Tetragonal InGa2Sb3 from first principles

The starting structure is that of GaSb (F-43m), with 1/3 of the Ga replaced by In in one ordered arrangement.

Method
VASP relaxed the cell in LDA, with PBE PAW potentials (Ga_d, In_d, Sb), a 450 eV cutoff, Gaussian smearing of 0.02 eV. A copy was also relaxed with the machine-learned potential PET-OMat-S.

Computing times, on virtual CPUs of a shared server
Method | k-points | One run
LDA (VASP) | 6×6×6 | 1.9 min on 1 CPU
PET-OMat-S | n/a | under 1 s on 1 CPU
One run is the wall time to compute the 6-atom cell from scratch, at fixed geometry with those k-points, plus any analysis of its bands, orbitals and charges, which differs between methods.

Structure
The crystal is tetragonal (I-4m2). Its primitive cell in extended XYZ format, in Å:
6
Lattice="4.3808 0 0 0 4.3808 0 2.1904 -2.1904 9.2912" pbc="T T T"
Ga 4.381 0 6.128
Ga 2.19 2.19 3.163
In 0 0 0
Sb 2.19 0 7.6
Sb 4.381 2.19 4.646
Sb 2.19 0 1.691

In has 4 Sb at 2.77 Å; Ga has 4 Sb at 2.64 Å.

Properties
Property | LDA | PET-OMat-S
Formation energy (eV/atom) | −0.093 | −0.119
Volume per atom (Å³) | 29.72 | 32.14
Bulk modulus (GPa) | 52 | 40
Highest TO phonon at Γ (cm⁻¹) | 213 | 200

It has no band gap in LDA.

Stability
At 0 K, LDA finds no imaginary vibration at the zone centre.